Relaxed structures from a DFT study of Pd on Zr's site in ZrO2 (Pca21)

They can include metastable forms and reference structures, such as a clean host or a free molecule. Learned potentials proposed many of the starting structures, and made any amorphous part.

A periodic cell (O64PdZr31), relaxed in DD-RSH-CAM:
96
Lattice="10.5722 0 0 5.2861 -10.1442 0 5.2861 0 -10.1948" pbc="T T T"
Zr 16.006 -8.939 -10.167
Zr 10.742 -3.89 -10.18
Zr 16.031 -3.888 -10.192
Zr 8.097 -1.224 -10.181
Zr 18.693 -6.328 -10.142
Zr 13.391 -6.216 -10.149
Pd 11.005 -8.886 -9.964
O 20.081 -9.945 -9.028
O 14.712 -9.994 -8.915
O 12.043 -5.208 -8.882
O 17.338 -5.223 -8.904
O 9.404 -4.885 -8.882
O 14.685 -4.899 -8.897
O 6.786 -0.06 -8.943
O 12.082 -0.122 -8.912
O 16.602 -7.898 -8.409
O 13.955 -7.273 -8.39
O 6.048 -2.803 -8.444
O 11.327 -2.821 -8.436
O 8.659 -2.202 -8.415
O 13.961 -2.182 -8.386
O 11.277 -7.895 -8.306
O 8.653 -7.247 -8.348
Zr 5.127 -1.169 -7.666
Zr 13.113 -8.913 -7.585
Zr 18.359 -8.924 -7.635
Zr 15.713 -6.25 -7.616
Zr 10.391 -6.2 -7.577
Zr 7.764 -3.872 -7.624
Zr 13.059 -3.848 -7.603
Zr 10.435 -1.187 -7.634
O 9.122 -9.981 -6.406
O 14.413 -9.988 -6.375
O 11.764 -0.15 -6.364
O 6.484 -0.147 -6.394
O 6.45 -5.213 -6.349
O 11.741 -5.19 -6.336
O 9.085 -4.917 -6.34
O 14.388 -4.91 -6.34
O 7.201 -7.919 -5.861
O 15.123 -7.308 -5.868
O 7.184 -2.844 -5.87
O 12.473 -2.827 -5.863
O 4.554 -2.215 -5.872
O 9.84 -2.231 -5.897
O 12.489 -7.909 -5.849
O 9.839 -7.286 -5.82
Zr 10.735 -8.955 -5.092
Zr 16.023 -8.961 -5.086
Zr 5.437 -3.867 -5.06
Zr 8.093 -1.2 -5.097
Zr 13.386 -1.186 -5.094
Zr 8.081 -6.276 -5.05
Zr 13.392 -6.258 -5.048
Zr 10.723 -3.852 -5.037
O 14.681 -10 -3.862
O 9.38 -9.99 -3.834
O 6.756 -5.223 -3.798
O 12.051 -5.229 -3.802
O 9.405 -4.951 -3.802
O 14.694 -4.944 -3.784
O 6.736 -0.174 -3.829
O 12.036 -0.171 -3.805
O 8.675 -2.283 -3.39
O 6.025 -7.922 -3.324
O 11.28 -7.926 -3.323
O 8.626 -7.306 -3.261
O 13.955 -7.314 -3.291
O 11.308 -2.858 -3.295
O 6.02 -2.848 -3.306
O 3.376 -2.251 -3.34
Zr 7.717 -8.975 -2.518
Zr 13.03 -8.975 -2.537
Zr 5.131 -6.329 -2.477
Zr 10.408 -6.283 -2.522
Zr 7.775 -3.882 -2.538
Zr 13.06 -3.899 -2.525
Zr 5.102 -1.199 -2.547
Zr 10.362 -1.176 -2.506
O 8.882 -0.073 -1.438
O 9.029 -10.037 -1.28
O 11.746 -5.232 -1.266
O 9.111 -4.919 -1.255
O 1.037 -0.056 -1.264
O 6.346 -0.135 -1.26
O 6.482 -5.254 -1.24
O 3.829 -5 -1.234
O 12.48 -7.926 -0.76
O 9.815 -7.303 -0.753
O 7.179 -2.853 -0.783
O 1.905 -2.835 -0.788
O 4.526 -2.266 -0.78
O 9.826 -2.276 -0.768
O 4.629 -7.41 -0.685
O 7.221 -7.955 -0.639
Zr 8.076 -1.202 -0.003

A periodic cell (O64PdZr31, charge -1, net moment 1 μB), relaxed in DD-RSH-CAM:
96
Lattice="10.5722 0 0 5.2861 -10.1442 0 5.2861 0 -10.1948" pbc="T T T"
Zr 13.368 -6.254 -10.168
Zr 18.678 -6.307 -10.152
Zr 10.725 -3.882 -10.184
Zr 16.031 -3.894 -10.184
Pd 10.873 -8.814 -9.964
O 19.965 -9.901 -8.992
O 6.71 -0.068 -8.966
O 14.66 -9.983 -8.931
O 12.023 -5.224 -8.895
O 17.308 -5.227 -8.898
O 9.373 -4.87 -8.9
O 14.664 -4.9 -8.901
O 12.028 -0.147 -8.942
O 16.583 -7.913 -8.407
O 13.942 -7.278 -8.395
O 6.014 -2.817 -8.415
O 11.303 -2.841 -8.422
O 8.628 -2.188 -8.396
O 13.945 -2.175 -8.394
O 8.638 -7.235 -8.337
O 11.315 -7.888 -8.073
Zr 18.344 -8.939 -7.67
Zr 10.402 -1.185 -7.659
Zr 5.119 -1.135 -7.691
Zr 13.068 -8.926 -7.604
Zr 15.702 -6.252 -7.624
Zr 10.378 -6.202 -7.576
Zr 7.755 -3.861 -7.632
Zr 13.053 -3.858 -7.623
O 9.131 -9.966 -6.405
O 14.419 -9.987 -6.381
O 6.449 -5.216 -6.352
O 14.386 -4.906 -6.352
O 6.492 -0.17 -6.387
O 11.769 -0.152 -6.41
O 11.751 -5.202 -6.335
O 9.087 -4.906 -6.341
O 7.212 -7.923 -5.863
O 15.141 -7.288 -5.859
O 12.486 -2.836 -5.861
O 4.568 -2.209 -5.879
O 9.855 -2.225 -5.884
O 9.854 -7.253 -5.762
O 7.2 -2.857 -5.849
O 12.548 -7.962 -5.74
Zr 16.033 -8.967 -5.112
Zr 10.754 -8.944 -5.1
Zr 8.083 -6.278 -5.05
Zr 5.442 -3.869 -5.074
Zr 8.105 -1.201 -5.096
Zr 13.401 -1.183 -5.116
Zr 13.402 -6.26 -5.045
Zr 10.732 -3.859 -5.045
O 14.689 -9.995 -3.861
O 12.039 -0.139 -3.889
O 9.391 -9.998 -3.841
O 6.759 -5.227 -3.798
O 12.053 -5.23 -3.8
O 9.407 -4.938 -3.799
O 14.702 -4.942 -3.792
O 6.747 -0.177 -3.828
O 8.674 -2.277 -3.372
O 6.012 -7.94 -3.312
O 11.278 -7.944 -3.288
O 13.952 -7.301 -3.265
O 6.016 -2.851 -3.307
O 11.315 -2.863 -3.29
O 3.375 -2.239 -3.334
O 8.626 -7.296 -3.249
Zr 5.123 -1.188 -2.555
Zr 7.726 -9.003 -2.525
Zr 13.051 -8.981 -2.542
Zr 5.131 -6.322 -2.479
Zr 10.399 -6.29 -2.524
Zr 7.773 -3.88 -2.538
Zr 13.062 -3.891 -2.516
Zr 10.412 -1.174 -2.514
O 1.333 -0.342 -1.385
O 8.981 -0.02 -1.419
O 9.136 -9.968 -1.279
O 11.746 -5.257 -1.261
O 3.828 -4.967 -1.251
O 9.1 -4.922 -1.255
O 6.42 -0.158 -1.277
O 6.469 -5.239 -1.246
O 7.187 -2.852 -0.774
O 9.849 -2.259 -0.759
O 4.53 -2.238 -0.785
O 7.155 -7.952 -0.696
O 12.48 -7.945 -0.749
O 4.565 -7.33 -0.673
O 9.816 -7.288 -0.735
O 1.943 -2.921 -0.721
Zr 10.721 -8.957 0.001
Zr 2.786 -1.178 -0.036
Zr 8.088 -1.182 -0.02

A periodic cell (O64PdZr31, charge -2), relaxed in DD-RSH-CAM:
96
Lattice="10.5722 0 0 5.2861 -10.1442 0 5.2861 0 -10.1948" pbc="T T T"
Zr 13.348 -6.264 -10.192
Zr 18.689 -6.292 -10.172
Zr 10.705 -3.883 -10.185
Zr 16.027 -3.894 -10.184
Pd 10.858 -8.754 -10.004
O 14.664 -10 -8.961
O 19.91 -9.911 -9.005
O 12.001 -0.168 -8.963
O 6.709 -0.051 -8.979
O 11.996 -5.283 -8.875
O 17.293 -5.237 -8.897
O 9.358 -4.875 -8.909
O 14.648 -4.91 -8.902
O 16.565 -7.927 -8.402
O 13.876 -7.295 -8.387
O 11.301 -2.868 -8.421
O 6.015 -2.818 -8.418
O 8.637 -2.199 -8.398
O 13.943 -2.195 -8.405
O 8.646 -7.243 -8.331
Zr 18.346 -8.964 -7.705
Zr 10.403 -1.193 -7.68
Zr 5.119 -1.109 -7.737
Zr 13.044 -8.96 -7.59
Zr 15.689 -6.255 -7.631
Zr 7.758 -3.871 -7.647
Zr 13.05 -3.875 -7.63
O 11.238 -8.027 -7.527
Zr 10.366 -6.251 -7.52
O 9.154 -9.957 -6.434
O 14.444 -9.994 -6.414
O 6.442 -5.224 -6.361
O 9.096 -4.914 -6.356
O 14.393 -4.903 -6.358
O 6.538 -0.256 -6.39
O 11.788 -0.162 -6.44
O 11.766 -5.228 -6.316
O 7.233 -7.932 -5.873
O 15.164 -7.272 -5.863
O 12.495 -2.844 -5.866
O 4.574 -2.201 -5.893
O 9.865 -2.226 -5.888
O 7.222 -2.889 -5.839
O 9.841 -7.169 -5.615
O 12.682 -8.054 -5.541
Zr 10.804 -8.898 -5.194
Zr 16.044 -8.972 -5.141
Zr 5.444 -3.852 -5.085
Zr 8.106 -1.2 -5.113
Zr 13.415 -1.173 -5.137
Zr 8.056 -6.271 -5.035
Zr 13.421 -6.253 -5.018
Zr 10.739 -3.861 -5.047
O 9.393 -9.97 -3.887
O 14.691 -9.985 -3.889
O 12.034 -0.127 -3.926
O 6.753 -5.205 -3.791
O 12.052 -5.222 -3.79
O 9.398 -4.91 -3.799
O 14.703 -4.932 -3.803
O 6.735 -0.184 -3.842
O 6.01 -7.929 -3.35
O 8.674 -2.263 -3.373
O 3.373 -2.224 -3.352
O 11.255 -7.95 -3.261
O 11.305 -2.855 -3.292
O 6.013 -2.835 -3.314
O 8.593 -7.263 -3.207
O 13.954 -7.263 -3.219
Zr 13.038 -8.971 -2.579
Zr 5.121 -1.154 -2.594
Zr 7.722 -9.004 -2.549
Zr 5.133 -6.32 -2.474
Zr 10.386 -6.288 -2.533
Zr 7.775 -3.864 -2.536
Zr 13.059 -3.868 -2.513
Zr 10.409 -1.156 -2.516
O 8.959 -0.029 -1.453
O 1.407 -0.419 -1.448
O 9.157 -9.936 -1.301
O 11.743 -5.259 -1.264
O 3.829 -4.927 -1.262
O 9.096 -4.911 -1.257
O 6.421 -0.156 -1.3
O 6.465 -5.222 -1.241
O 7.164 -7.928 -0.762
O 7.186 -2.849 -0.767
O 4.535 -2.224 -0.794
O 9.857 -2.248 -0.76
O 12.494 -7.954 -0.734
O 4.55 -7.263 -0.699
O 9.827 -7.269 -0.713
O 1.949 -2.94 -0.703
Zr 2.791 -1.163 -0.053
Zr 10.723 -8.957 -0.024
Zr 8.088 -1.171 -0.033

A periodic cell (O64PdZr31, charge -3, net moment 1 μB), relaxed in DD-RSH-CAM:
96
Lattice="10.5722 0 0 5.2861 -10.1442 0 5.2861 0 -10.1948" pbc="T T T"
Zr 10.697 -3.872 -10.188
Zr 16.027 -3.897 -10.167
Pd 10.879 -8.696 -10
O 14.658 -10.005 -8.953
O 11.965 -0.195 -8.955
O 19.825 -10.034 -8.899
O 11.991 -5.301 -8.881
O 17.291 -5.249 -8.897
O 9.358 -4.902 -8.919
O 14.657 -4.938 -8.903
O 6.766 -0.213 -8.857
O 16.565 -7.951 -8.389
O 13.869 -7.327 -8.401
O 6.006 -2.866 -8.385
O 11.301 -2.888 -8.4
O 13.952 -2.28 -8.402
O 8.667 -2.243 -8.396
O 8.648 -7.269 -8.345
Zr 18.356 -9 -7.702
Zr 10.396 -1.207 -7.68
Zr 5.121 -1.138 -7.7
Zr 13.027 -8.998 -7.595
Zr 15.691 -6.277 -7.639
Zr 7.761 -3.889 -7.649
Zr 13.048 -3.911 -7.631
O 11.21 -8.091 -7.531
Zr 10.369 -6.291 -7.545
O 9.154 -9.968 -6.383
O 14.437 -10.012 -6.407
O 6.448 -5.244 -6.363
O 9.108 -4.928 -6.371
O 14.4 -4.922 -6.363
O 11.792 -0.181 -6.433
O 11.766 -5.256 -6.32
O 6.527 -0.268 -6.327
O 7.24 -7.945 -5.872
O 15.162 -7.286 -5.871
O 4.574 -2.217 -5.867
O 9.869 -2.233 -5.87
O 7.232 -2.898 -5.835
O 12.506 -2.864 -5.848
O 12.677 -8.055 -5.554
O 9.85 -7.173 -5.64
Zr 10.804 -8.904 -5.182
Zr 16.052 -8.974 -5.139
Zr 5.457 -3.869 -5.084
Zr 10.745 -3.872 -5.056
Zr 8.106 -1.204 -5.093
Zr 13.413 -1.181 -5.112
Zr 8.068 -6.281 -5.046
Zr 13.417 -6.263 -5.028
O 9.409 -9.974 -3.865
O 14.7 -9.979 -3.871
O 12.031 -0.13 -3.915
O 6.775 -5.188 -3.804
O 12.052 -5.219 -3.791
O 9.407 -4.9 -3.804
O 14.704 -4.926 -3.816
O 6.752 -0.176 -3.81
O 6.023 -7.906 -3.389
O 11.274 -7.941 -3.259
O 8.642 -7.266 -3.264
O 6.011 -2.828 -3.312
O 11.295 -2.842 -3.292
O 3.368 -2.207 -3.323
O 8.668 -2.248 -3.349
O 13.954 -7.262 -3.245
Zr 7.742 -8.975 -2.555
Zr 13.052 -8.964 -2.557
Zr 5.129 -1.147 -2.57
Zr 5.133 -6.304 -2.482
Zr 10.4 -6.281 -2.538
Zr 7.774 -3.859 -2.528
Zr 13.049 -3.851 -2.513
Zr 10.418 -1.142 -2.493
O 1.406 -0.387 -1.426
O 8.969 -0.025 -1.424
O 9.161 -9.918 -1.288
O 6.458 -5.181 -1.256
O 11.759 -5.246 -1.266
O 9.102 -4.906 -1.262
O 3.826 -4.826 -1.273
O 6.428 -0.146 -1.286
O 7.278 -7.824 -0.921
O 4.503 -7.138 -0.78
O 7.185 -2.843 -0.755
O 4.551 -2.191 -0.767
O 12.508 -7.961 -0.724
O 9.885 -7.243 -0.709
O 1.933 -2.919 -0.694
O 9.862 -2.247 -0.744
Zr 10.722 -8.953 -0.017
Zr 8.064 -6.273 -0.006
Zr 13.416 -6.271 -0.004
Zr 2.781 -1.152 -0.032
Zr 8.096 -1.175 0.001

A periodic cell (O64PdZr31, charge -4), relaxed in DD-RSH-CAM:
96
Lattice="10.5722 0 0 5.2861 -10.1442 0 5.2861 0 -10.1948" pbc="T T T"
Zr 16.013 -3.905 -10.154
Zr 10.683 -3.833 -10.163
Zr 13.394 -1.164 -10.169
Zr 13.322 -6.302 -10.123
Pd 11.405 -8.088 -9.72
O 14.626 -10.005 -8.951
O 11.945 -0.195 -8.957
O 19.804 -10.072 -8.86
O 17.301 -5.262 -8.897
O 12.028 -5.199 -8.863
O 9.38 -4.933 -8.92
O 14.673 -4.949 -8.903
O 6.779 -0.392 -8.757
O 16.567 -7.965 -8.397
O 8.636 -7.275 -8.364
O 5.991 -2.92 -8.364
O 11.314 -2.853 -8.381
O 8.698 -2.297 -8.427
O 13.968 -2.307 -8.413
O 13.926 -7.284 -8.315
Zr 18.373 -9.013 -7.71
O 11.146 -8.137 -7.699
Zr 10.376 -1.206 -7.675
Zr 5.127 -1.146 -7.686
Zr 12.985 -8.993 -7.629
Zr 10.388 -6.284 -7.578
Zr 15.708 -6.289 -7.637
Zr 7.753 -3.895 -7.646
Zr 13.07 -3.898 -7.611
O 9.15 -9.978 -6.35
O 14.42 -10.028 -6.407
O 9.111 -4.933 -6.369
O 11.797 -0.204 -6.438
O 6.464 -5.255 -6.344
O 11.764 -5.259 -6.324
O 14.418 -4.92 -6.348
O 6.495 -0.234 -6.278
O 7.244 -7.955 -5.908
O 15.164 -7.302 -5.877
O 4.57 -2.244 -5.853
O 9.867 -2.244 -5.865
O 7.23 -2.883 -5.848
O 12.508 -2.877 -5.825
O 12.604 -8.009 -5.656
O 9.865 -7.213 -5.719
Zr 16.041 -8.992 -5.17
Zr 10.782 -8.926 -5.117
Zr 8.086 -6.302 -5.065
Zr 5.465 -3.894 -5.066
Zr 10.748 -3.884 -5.051
Zr 8.104 -1.201 -5.077
Zr 13.419 -1.205 -5.106
Zr 13.429 -6.28 -5.043
O 14.721 -10.007 -3.87
O 12.039 -0.157 -3.917
O 9.426 -10.013 -3.846
O 6.824 -5.189 -3.797
O 12.075 -5.226 -3.79
O 14.742 -4.955 -3.793
O 9.436 -4.932 -3.804
O 6.782 -0.154 -3.779
O 6.023 -7.919 -3.496
O 8.702 -7.332 -3.361
O 11.287 -7.933 -3.259
O 13.965 -7.306 -3.321
O 6.014 -2.816 -3.32
O 11.292 -2.849 -3.284
O 8.667 -2.267 -3.348
O 3.367 -2.227 -3.309
Zr 7.724 -8.981 -2.595
Zr 13.072 -8.941 -2.515
Zr 10.379 -6.29 -2.517
Zr 7.767 -3.864 -2.496
Zr 13.053 -3.873 -2.506
Zr 5.134 -1.166 -2.541
Zr 10.418 -1.149 -2.478
Zr 5.185 -6.375 -2.447
O 1.349 -0.3 -1.391
O 8.961 -0.036 -1.415
O 9.115 -9.901 -1.283
O 7.15 -7.577 -1.258
O 11.735 -5.253 -1.258
O 9.076 -4.92 -1.261
O 6.406 -0.136 -1.272
O 6.385 -5.106 -1.245
O 3.798 -4.83 -1.242
O 4.384 -7.254 -0.897
O 7.168 -2.806 -0.756
O 4.53 -2.171 -0.768
O 12.44 -7.946 -0.735
O 9.807 -7.278 -0.705
O 1.91 -2.897 -0.708
O 9.854 -2.262 -0.745
Zr 10.698 -8.964 -0.006
Zr 13.425 -6.293 -0.004
Zr 2.728 -1.134 -0.024

A periodic cell (O64PdZr31, charge +2, net moment 2 μB), relaxed in DD-RSH-CAM:
96
Lattice="10.5722 0 0 5.2861 -10.1442 0 5.2861 0 -10.1948" pbc="T T T"
Zr 16.016 -8.937 -10.158
Zr 10.757 -3.907 -10.161
Zr 16.003 -3.849 -10.19
Zr 8.125 -1.261 -10.187
Zr 13.363 -1.201 -10.186
Zr 18.567 -6.266 -10.083
Zr 13.407 -6.229 -10.145
Pd 11.079 -8.972 -9.928
O 20.132 -9.98 -9.029
O 14.743 -10 -8.915
O 12.044 -5.227 -8.89
O 17.304 -5.194 -8.89
O 9.386 -4.904 -8.901
O 14.679 -4.897 -8.895
O 6.838 -0.089 -8.914
O 12.107 -0.112 -8.907
O 16.627 -7.865 -8.432
O 8.661 -7.257 -8.38
O 13.976 -7.278 -8.385
O 6.057 -2.795 -8.448
O 11.336 -2.831 -8.44
O 8.683 -2.211 -8.421
O 13.969 -2.195 -8.4
O 11.291 -7.937 -8.286
Zr 13.137 -8.904 -7.556
Zr 18.367 -8.913 -7.629
Zr 10.388 -6.242 -7.61
Zr 15.706 -6.245 -7.598
Zr 13.069 -3.858 -7.616
Zr 7.767 -3.846 -7.618
Zr 5.139 -1.175 -7.648
Zr 10.449 -1.191 -7.628
O 9.127 -9.976 -6.406
O 14.431 -9.994 -6.364
O 11.746 -5.23 -6.362
O 9.113 -4.912 -6.353
O 6.495 -0.15 -6.381
O 11.777 -0.148 -6.354
O 6.467 -5.206 -6.345
O 14.384 -4.91 -6.337
O 7.189 -7.911 -5.865
O 15.115 -7.299 -5.851
O 7.176 -2.83 -5.876
O 12.433 -2.836 -5.852
O 4.523 -2.211 -5.874
O 9.821 -2.247 -5.904
O 12.493 -7.917 -5.824
O 9.826 -7.282 -5.834
Zr 10.694 -3.918 -5.163
Zr 10.72 -8.961 -5.103
Zr 16.021 -8.956 -5.093
Zr 8.089 -6.284 -5.058
Zr 5.442 -3.841 -5.091
Zr 8.087 -1.189 -5.094
Zr 13.363 -1.181 -5.105
Zr 13.372 -6.254 -5.046
O 14.613 -9.927 -3.852
O 9.344 -9.998 -3.837
O 6.75 -5.224 -3.796
O 12.054 -5.174 -3.798
O 9.421 -4.904 -3.804
O 14.706 -4.913 -3.8
O 6.699 -0.18 -3.831
O 11.977 -0.205 -3.775
O 8.703 -2.253 -3.365
O 6.031 -7.928 -3.321
O 11.277 -7.904 -3.338
O 8.622 -7.294 -3.264
O 13.974 -7.273 -3.257
O 6.008 -2.845 -3.314
O 11.302 -2.797 -3.294
O 3.278 -2.28 -3.341
Zr 12.984 -8.942 -2.578
Zr 5.187 -6.252 -2.62
Zr 7.733 -8.98 -2.516
Zr 10.397 -6.268 -2.524
Zr 13.139 -3.968 -2.464
Zr 7.78 -3.856 -2.531
Zr 5.084 -1.192 -2.546
Zr 10.282 -1.02 -2.469
O 14.162 -10.125 -1.403
O 9.028 -10.062 -1.285
O 11.733 -5.217 -1.251
O 9.098 -4.913 -1.257
O 6.339 -0.132 -1.267
O 6.455 -5.301 -1.238
O 3.841 -5.112 -1.242
O 1.053 -0.068 -1.225
O 12.545 -7.904 -0.77
O 9.835 -7.303 -0.764
O 1.913 -2.868 -0.778
O 7.179 -2.859 -0.783
O 4.513 -2.329 -0.825
O 9.819 -2.247 -0.808
O 4.706 -7.568 -0.663
O 7.25 -7.987 -0.616

A periodic cell (O64PdZr31, charge -2, net moment 2 μB), relaxed in DD-RSH-CAM:
96
Lattice="10.5722 0 0 5.2861 -10.1442 0 5.2861 0 -10.1948" pbc="T T T"
Zr 16.002 -8.95 -10.191
Zr 18.693 -6.285 -10.185
Zr 10.715 -3.869 -10.19
Zr 16.03 -3.891 -10.173
Zr 13.378 -1.182 -10.184
Pd 10.842 -8.829 -9.994
O 14.656 -9.99 -8.928
O 19.873 -10.009 -8.898
O 12.02 -5.239 -8.909
O 17.305 -5.236 -8.901
O 9.374 -4.895 -8.914
O 14.671 -4.916 -8.903
O 11.992 -0.174 -8.936
O 6.764 -0.207 -8.85
O 16.582 -7.934 -8.399
O 8.643 -7.262 -8.363
O 13.942 -7.304 -8.422
O 6.005 -2.856 -8.391
O 11.302 -2.859 -8.405
O 8.659 -2.23 -8.398
O 13.947 -2.244 -8.39
O 11.317 -7.908 -8.092
Zr 18.35 -8.972 -7.678
Zr 5.117 -1.155 -7.666
Zr 10.395 -1.195 -7.66
Zr 13.047 -8.953 -7.611
Zr 15.7 -6.269 -7.637
Zr 10.384 -6.234 -7.596
Zr 7.754 -3.875 -7.639
Zr 13.051 -3.886 -7.628
O 9.126 -9.971 -6.364
O 14.41 -10.001 -6.377
O 6.45 -5.229 -6.358
O 9.091 -4.912 -6.351
O 14.391 -4.92 -6.361
O 11.769 -0.166 -6.404
O 11.749 -5.219 -6.342
O 6.473 -0.171 -6.336
O 7.219 -7.929 -5.869
O 15.137 -7.297 -5.874
O 7.205 -2.856 -5.851
O 4.563 -2.218 -5.855
O 9.855 -2.225 -5.87
O 9.858 -7.259 -5.781
O 12.493 -2.85 -5.847
O 12.541 -7.965 -5.741
Zr 16.04 -8.964 -5.115
Zr 10.748 -8.943 -5.082
Zr 8.086 -6.282 -5.062
Zr 13.396 -6.266 -5.059
Zr 5.448 -3.876 -5.077
Zr 10.735 -3.863 -5.058
Zr 8.1 -1.197 -5.083
Zr 13.394 -1.187 -5.096
O 12.035 -0.135 -3.877
O 9.401 -9.999 -3.824
O 14.696 -9.986 -3.849
O 6.779 -5.2 -3.818
O 12.048 -5.225 -3.806
O 9.411 -4.923 -3.808
O 14.695 -4.93 -3.808
O 6.757 -0.167 -3.803
O 6.019 -7.912 -3.353
O 8.666 -2.256 -3.354
O 11.288 -7.935 -3.28
O 8.661 -7.293 -3.295
O 13.943 -7.296 -3.296
O 6.011 -2.839 -3.308
O 11.302 -2.849 -3.292
O 3.368 -2.22 -3.31
Zr 7.734 -8.965 -2.522
Zr 13.059 -8.969 -2.526
Zr 5.12 -6.306 -2.481
Zr 10.409 -6.275 -2.532
Zr 7.77 -3.869 -2.534
Zr 13.052 -3.871 -2.52
Zr 5.125 -1.178 -2.535
Zr 10.417 -1.161 -2.499
O 1.321 -0.306 -1.365
O 8.985 -0.009 -1.394
O 9.132 -9.948 -1.267
O 6.459 -5.195 -1.266
O 11.759 -5.242 -1.268
O 3.822 -4.867 -1.263
O 9.107 -4.912 -1.268
O 6.422 -0.145 -1.268
O 7.242 -7.849 -0.838
O 4.502 -7.209 -0.777
O 7.184 -2.842 -0.766
O 4.544 -2.202 -0.761
O 12.488 -7.948 -0.74
O 9.869 -7.262 -0.739
O 1.928 -2.896 -0.717
O 9.851 -2.254 -0.747
Zr 8.086 -6.257 0.001
Zr 2.771 -1.162 -0.014

A periodic cell (O64PdZr31, charge -2, net moment 2 μB), relaxed in HSE06:
96
Lattice="10.5722 0 0 5.2861 -10.1442 0 5.2861 0 -10.1948" pbc="T T T"
Zr 16.031 -3.898 -10.187
Pd 10.849 -8.81 -9.981
O 14.634 -9.971 -8.936
O 19.858 -9.984 -8.916
O 11.99 -5.263 -8.913
O 17.279 -5.257 -8.907
O 9.35 -4.874 -8.921
O 14.643 -4.897 -8.913
O 6.734 -0.228 -8.867
O 11.966 -0.193 -8.942
O 16.568 -7.956 -8.375
O 13.926 -7.288 -8.397
O 5.988 -2.878 -8.368
O 11.287 -2.881 -8.381
O 8.644 -2.211 -8.373
O 13.93 -2.219 -8.371
O 8.63 -7.242 -8.345
O 11.3 -7.933 -8.067
Zr 18.351 -8.975 -7.689
Zr 15.692 -6.262 -7.655
Zr 7.748 -3.882 -7.651
Zr 5.114 -1.153 -7.678
Zr 10.394 -1.192 -7.675
Zr 13.047 -8.968 -7.631
Zr 10.378 -6.229 -7.609
Zr 13.049 -3.893 -7.645
O 9.152 -9.953 -6.372
O 14.44 -9.982 -6.39
O 6.474 -5.251 -6.367
O 11.775 -5.241 -6.352
O 9.12 -4.888 -6.358
O 14.418 -4.898 -6.366
O 11.796 -0.185 -6.413
O 6.498 -0.194 -6.348
O 15.15 -7.275 -5.851
O 7.231 -7.949 -5.844
O 9.873 -7.238 -5.759
O 7.219 -2.876 -5.829
O 12.509 -2.873 -5.824
O 4.577 -2.199 -5.831
O 9.871 -2.204 -5.847
O 12.559 -7.986 -5.731
Zr 16.039 -8.971 -5.13
Zr 10.753 -8.947 -5.1
Zr 8.088 -6.271 -5.08
Zr 13.394 -6.261 -5.073
Zr 5.454 -3.884 -5.09
Zr 10.738 -3.872 -5.07
Zr 8.103 -1.19 -5.099
Zr 13.392 -1.18 -5.11
O 14.669 -9.966 -3.859
O 12.004 -0.157 -3.88
O 9.374 -9.975 -3.832
O 6.75 -5.223 -3.821
O 12.022 -5.244 -3.811
O 9.385 -4.904 -3.815
O 14.669 -4.911 -3.816
O 6.731 -0.186 -3.812
O 11.27 -7.959 -3.259
O 6.005 -7.931 -3.335
O 8.643 -7.277 -3.275
O 13.927 -7.271 -3.275
O 5.995 -2.861 -3.285
O 11.283 -2.868 -3.267
O 3.351 -2.2 -3.29
O 8.656 -2.23 -3.331
Zr 7.771 -3.875 -2.552
Zr 5.121 -1.175 -2.55
Zr 7.726 -8.975 -2.539
Zr 13.062 -8.972 -2.542
Zr 5.117 -6.301 -2.5
Zr 10.408 -6.27 -2.549
Zr 13.05 -3.879 -2.534
Zr 10.409 -1.148 -2.51
O 14.302 -10.12 -1.381
O 1.336 -0.319 -1.364
O 9.159 -9.927 -1.279
O 11.784 -5.263 -1.276
O 6.487 -5.217 -1.277
O 9.131 -4.895 -1.276
O 3.854 -4.847 -1.273
O 6.448 -0.166 -1.278
O 7.258 -7.881 -0.818
O 4.53 -7.19 -0.755
O 12.506 -7.969 -0.716
O 9.881 -7.241 -0.719
O 1.944 -2.917 -0.694
O 7.202 -2.862 -0.746
O 4.563 -2.184 -0.737
O 9.865 -2.229 -0.722
Zr 10.721 -8.955 -0.014
Zr 8.081 -6.256 -0.01
Zr 13.409 -6.277 -0.008
Zr 5.438 -3.876 -0.008
Zr 2.78 -1.158 -0.03
Zr 8.092 -1.175 -0.007
